Cubic LuVCo4 from first principles

LuVCo4 was modelled from ScNbCo4 (F-43m) by replacing Sc by Lu, then replacing Nb by V.

The geometry is from PBEsol (VASP, 500 eV cutoff) under symmetry constraints. Single-point runs followed with TASK (VASP). Values from the machine-learned potential MACE-MPA-0 and r2SCAN (GPAW) follow a separate relaxation.

Computing times, on virtual CPUs of a shared Intel Xeon server
Method | k-points | One run
PBEsol (VASP) | 10×10×10 | not given
TASK (VASP) | 10×10×10 | not given
r2SCAN (GPAW) | 10×10×10 | 4.5 min on 8 CPUs
MACE-MPA-0 | n/a | under 1 s on 1 CPU
PBEsol+DMFT (w2dynamics) | 10×10×10 | not given
One run is the wall time to compute the 6-atom cell from scratch, at fixed geometry with those k-points, plus any analysis of its bands, orbitals and charges, which differs between methods. DMFT's k-points and times are for primitive cells, which can have fewer atoms, and one run covers its bands and all the iterations of its loop.

TASK is a meta-GGA for band gaps, whose exchange depends strongly on the kinetic energy density, with LDA correlation. The density of states is a broadened average over interpolated bands, and can be 20% or more from the value at the Fermi level itself. Bulk LuVCo4 (LuVCo4) was computed with parallel spins. At its relaxed geometry under PBEsol, one antiparallel start ends within 15 meV per magnetic atom, so the true order is left open.

Property | Method and value
Formation energy (eV/atom) | MACE-MPA-0 gives −0.095
Spin moment per atom (μB) | TASK gives 1.41, r2SCAN gives 1.34
Volume per atom (Å³) | MACE-MPA-0 gives 13.53
Bulk modulus (GPa) | MACE-MPA-0 gives 106
Density of states within 0.4 eV of E_F (states/eV per atom) | TASK gives 1.12, r2SCAN gives 1.03

All-electron LDA in the program FLEUR disagrees on the spin moment per atom, giving 0.00 μB. PBEsol in the program GPAW has no result, as it didn't converge within the allowed steps. WC in the program GPAW has no result, as it didn't converge within the allowed steps. Dynamical mean-field theory (PBEsol+DMFT in w2dynamics; U = 7.3 eV and J = 0.88 eV on Co d; U = 4.9 eV and J = 0.64 eV on V d; no 4f states) describes the paramagnet at 600 K. Such results depend on U and J. The paramagnet is a Fermi liquid. It has a mass enhancement of 1.6 and unscreened d moments of up to 0.8 μB.

At 0 K, MACE-MPA-0 finds no imaginary vibration in a supercell of 48 atoms.

The crystal is cubic (F-43m). Its primitive cell in POSCAR format:
LuVCo4
1.0
0 3.3501 3.3501
3.3501 0 3.3501
3.3501 3.3501 0
Lu Co V
1 4 1
Direct
0 0 0
0.375 0.875 0.375
0.375 0.375 0.875
0.375 0.375 0.375
0.875 0.375 0.375
0.75 0.75 0.75